Relaxed structures: AgAlS2

The amount of Co in AgAlS2 was varied, by putting it in place of one Ag atom in cells of 36 and 16 atoms. In each cell the atoms and the lattice relaxed.

Co substituting for Ag in AgAlS2 (P3m1), 11.1% Co, spin-polarized, relaxed in HSE06 (our DFT code):
{"group": "R3m", "cell": {"a": 10.548, "c": 20.431}, "sites": [["Ag", "3a", 0, 0, 0.001], ["Ag", "3a", 0, 0, 0.6672], ["Ag", "18c", 0.0009, 0.3296, 0.334], ["Al", "9b", 0.2192, 0.1096, 0.5102], ["Al", "9b", 0.2209, 0.1104, 0.1804], ["Al", "9b", 0.2222, 0.4444, 0.5129], ["Co", "3a", 0, 0, 0.3291], ["S", "3a", 0, 0, 0.1195], ["S", "3a", 0, 0, 0.4445], ["S", "3a", 0, 0, 0.7859], ["S", "9b", 0.1079, 0.2158, 0.2493], ["S", "9b", 0.1097, 0.2193, 0.5787], ["S", "9b", 0.111, 0.222, 0.9141], ["S", "18c", 0.0013, 0.334, 0.7862]]}

Co substituting for Ag in AgAlS2 (P3m1), 11.1% Co, spin-polarized, relaxed in PBEsol (our DFT code):
{"group": "R3m", "cell": {"a": 10.484, "c": 20.06}, "sites": [["Ag", "3a", 0, 0, 0.0044], ["Ag", "3a", 0, 0, 0.6662], ["Ag", "18c", 0.0033, 0.3036, 0.6669], ["Al", "9b", 0.2162, 0.1081, 0.5015], ["Al", "9b", 0.2189, 0.1095, 0.8485], ["Al", "9b", 0.2219, 0.1109, 0.1856], ["Co", "3a", 0, 0, 0.3199], ["S", "3a", 0, 0, 0.1235], ["S", "3a", 0, 0, 0.4336], ["S", "3a", 0, 0, 0.7854], ["S", "9b", 0.107, 0.2141, 0.5745], ["S", "9b", 0.1072, 0.2145, 0.257], ["S", "9b", 0.1107, 0.2213, 0.9198], ["S", "18c", 0.0003, 0.3387, 0.4517]]}

Co substituting for Ag in AgAlS2 (P3m1), 11.1% Co, spin-polarized, relaxed in r2SCAN (our DFT code):
{"group": "R3m", "cell": {"a": 10.543, "c": 20.386}, "sites": [["Ag", "3a", 0, 0, 0.002], ["Ag", "3a", 0, 0, 0.667], ["Ag", "18c", 0.0064, 0.3393, 0.334], ["Al", "9b", 0.2189, 0.1094, 0.5082], ["Al", "9b", 0.2208, 0.1104, 0.1816], ["Al", "9b", 0.2214, 0.1107, 0.8464], ["Co", "3a", 0, 0, 0.3277], ["S", "3a", 0, 0, 0.1202], ["S", "3a", 0, 0, 0.4417], ["S", "3a", 0, 0, 0.7854], ["S", "9b", 0.1075, 0.215, 0.2512], ["S", "9b", 0.1091, 0.2181, 0.5777], ["S", "9b", 0.1108, 0.2217, 0.9153], ["S", "18c", 0.0023, 0.334, 0.7859]]}

Co substituting for Ag in AgAlS2 (P3m1), 11.1% Co, spin-polarized, relaxed in r2SCAN+rVV10 (our DFT code):
{"group": "R3m", "cell": {"a": 10.495, "c": 20.323}, "sites": [["Ag", "3a", 0, 0, 0.0026], ["Ag", "3a", 0, 0, 0.6667], ["Ag", "18c", 0.0034, 0.3246, 0.6673], ["Al", "9b", 0.2193, 0.1096, 0.5075], ["Al", "9b", 0.2208, 0.1104, 0.1824], ["Al", "9b", 0.221, 0.1105, 0.8464], ["Co", "3a", 0, 0, 0.3273], ["S", "3a", 0, 0, 0.1207], ["S", "3a", 0, 0, 0.4409], ["S", "3a", 0, 0, 0.785], ["S", "9b", 0.108, 0.216, 0.2521], ["S", "9b", 0.1088, 0.2177, 0.5772], ["S", "9b", 0.1107, 0.2214, 0.9159], ["S", "18c", 0.0029, 0.334, 0.7856]]}

Co substituting for Ag in AgAlS2 (P3m1), 11.1% Co, spin-polarized, relaxed in LDA (SIESTA):
{"group": "R3m", "cell": {"a": 10.423, "c": 19.987}, "sites": [["Ag", "3a", 0, 0, 0.0056], ["Ag", "3a", 0, 0, 0.6662], ["Ag", "18c", 0.0028, 0.2965, 0.667], ["Al", "9b", 0.2146, 0.1073, 0.4986], ["Al", "9b", 0.2183, 0.1091, 0.8493], ["Al", "9b", 0.2221, 0.4441, 0.8533], ["Co", "3a", 0, 0, 0.3176], ["S", "3a", 0, 0, 0.125], ["S", "3a", 0, 0, 0.4302], ["S", "3a", 0, 0, 0.786], ["S", "9b", 0.1062, 0.2124, 0.5728], ["S", "9b", 0.1072, 0.2144, 0.2587], ["S", "9b", 0.1109, 0.2218, 0.9216], ["S", "18c", 0.0007, 0.3402, 0.4516]]}

Co substituting for Ag in AgAlS2 (P3m1), 25% Co, spin-polarized, relaxed in HSE06 (our DFT code):
{"group": "P3m1", "cell": {"a": 7.022, "c": 6.746}, "sites": [["Ag", "3d", 0.0195, 0.5097, 0.9973], ["Al", "1c", "2/3", "1/3", 0.4521], ["Al", "3d", 0.1642, 0.3284, 0.4664], ["Co", "1a", 0, 0, 0.0106], ["S", "1a", 0, 0, 0.6648], ["S", "1b", "1/3", "2/3", 0.2623], ["S", "3d", 0.3208, 0.1604, 0.2533], ["S", "3d", 0.5017, 0.0034, 0.6399]]}

Co substituting for Ag in AgAlS2 (P3m1), 25% Co, spin-polarized, relaxed in PBEsol (our DFT code):
{"group": "P3m1", "cell": {"a": 6.97, "c": 6.614}, "sites": [["Ag", "3d", 0.0357, 0.5178, 0.9983], ["Al", "1c", "2/3", "1/3", 0.4436], ["Al", "3d", 0.1626, 0.3252, 0.4699], ["Co", "1a", 0, 0, 0.0204], ["S", "1a", 0, 0, 0.6791], ["S", "1b", "1/3", "2/3", 0.2654], ["S", "3d", 0.3121, 0.156, 0.2404], ["S", "3d", 0.5036, 0.0072, 0.6418]]}

Co substituting for Ag in AgAlS2 (P3m1), 25% Co, spin-polarized, relaxed in r2SCAN (our DFT code):
{"group": "P3m1", "cell": {"a": 7.018, "c": 6.73}, "sites": [["Ag", "3d", 0.5153, 0.0306, 0.996], ["Al", "1b", "1/3", "2/3", 0.4494], ["Al", "3d", 0.3271, 0.1636, 0.4679], ["Co", "1a", 0, 0, 0.0126], ["S", "1a", 0, 0, 0.6703], ["S", "1c", "2/3", "1/3", 0.2648], ["S", "3d", 0.0047, 0.5023, 0.6402], ["S", "3d", 0.1592, 0.3184, 0.2501]]}

Co substituting for Ag in AgAlS2 (P3m1), 25% Co, spin-polarized, relaxed in LDA (GPAW):
{"group": "P3m1", "cell": {"a": 6.92, "c": 6.529}, "sites": [["Ag", "3d", 0.0391, 0.5195, 0.9991], ["Al", "1c", "2/3", "1/3", 0.442], ["Al", "3d", 0.1623, 0.3247, 0.4711], ["Co", "1a", 0, 0, 0.0235], ["S", "1a", 0, 0, 0.682], ["S", "1b", "1/3", "2/3", 0.2672], ["S", "3d", 0.3109, 0.1554, 0.2355], ["S", "3d", 0.5043, 0.0085, 0.6427]]}

Co substituting for Ag in AgAlS2 (P3m1), 25% Co, spin-polarized, relaxed in r2SCAN+rVV10 (our DFT code):
{"group": "P3m1", "cell": {"a": 6.987, "c": 6.71}, "sites": [["Ag", "3d", 0.5148, 0.0296, 0.9964], ["Al", "1b", "1/3", "2/3", 0.4486], ["Al", "3d", 0.3274, 0.1637, 0.4681], ["Co", "1a", 0, 0, 0.0124], ["S", "1a", 0, 0, 0.6708], ["S", "1c", "2/3", "1/3", 0.2648], ["S", "3d", 0.005, 0.5025, 0.641], ["S", "3d", 0.1593, 0.3185, 0.2489]]}
